Relaxed structures: Ge2AsP

Biaxial strain was applied to a sheet of Ge2AsP in its plane. Positive strain is tensile. Only the atoms relaxed in the strained cells.

A sheet of Ge2AsP, relaxed in PBE (GPAW):
12
Lattice="11.0736 0.0043 0 -0.6314 3.6814 0 0 0 18.0068" pbc="T T F"
P 8.32 1.427 6.492
As 4.633 2.689 7.022
P 0.842 0.144 7.205
Ge 7.004 3.096 7.589
Ge 10.253 1.758 7.812
Ge 4.515 0.774 8.589
Ge 2.141 0.367 9.209
Ge 6.909 3.08 10.082
Ge 10.238 1.756 10.298
As 5.77 0.99 10.748
P 1.458 2.145 10.668
As 8.899 3.421 11.531

A sheet of Ge2AsP, +1.5% biaxial strain in its plane, relaxed in PBE (GPAW):
12
Lattice="11.2396 0.0043 0 -0.6409 3.7367 0 0 0 18.0068" pbc="T T F"
P 8.432 1.446 6.521
As 4.721 2.733 7.052
P 0.824 0.141 7.2
Ge 7.107 3.142 7.604
Ge 10.401 1.784 7.804
Ge 4.585 0.786 8.604
Ge 2.165 0.371 9.191
Ge 7.015 3.126 10.091
Ge 10.398 1.783 10.284
P 1.462 2.174 10.639
As 5.887 1.01 10.753
As 9.048 3.475 11.5

A sheet of Ge2AsP, +3% biaxial strain in its plane, relaxed in PBE (GPAW):
12
Lattice="11.4057 0.0044 0 -0.6503 3.7919 0 0 0 18.0068" pbc="T T F"
P 8.544 1.465 6.55
As 4.81 2.777 7.078
P 0.803 0.138 7.197
Ge 7.209 3.188 7.617
Ge 10.548 1.809 7.798
Ge 4.656 0.799 8.617
Ge 2.186 0.375 9.175
Ge 7.124 3.173 10.1
Ge 10.56 1.811 10.273
P 1.468 2.203 10.613
As 6.004 1.03 10.757
As 9.198 3.529 11.471

A sheet of Ge2AsP, +4.5% biaxial strain in its plane, relaxed in PBE (GPAW):
12
Lattice="11.5718 0.0044 0 -0.6598 3.8471 0 0 0 18.0068" pbc="T T F"
P 8.657 1.485 6.576
As 4.898 2.82 7.103
P 0.783 0.134 7.195
Ge 7.311 3.234 7.628
Ge 10.693 1.834 7.791
Ge 4.73 0.811 8.63
Ge 2.204 0.378 9.162
Ge 7.235 3.221 10.107
Ge 10.721 1.839 10.262
P 1.471 2.232 10.589
As 6.125 1.051 10.76
As 9.347 3.583 11.442
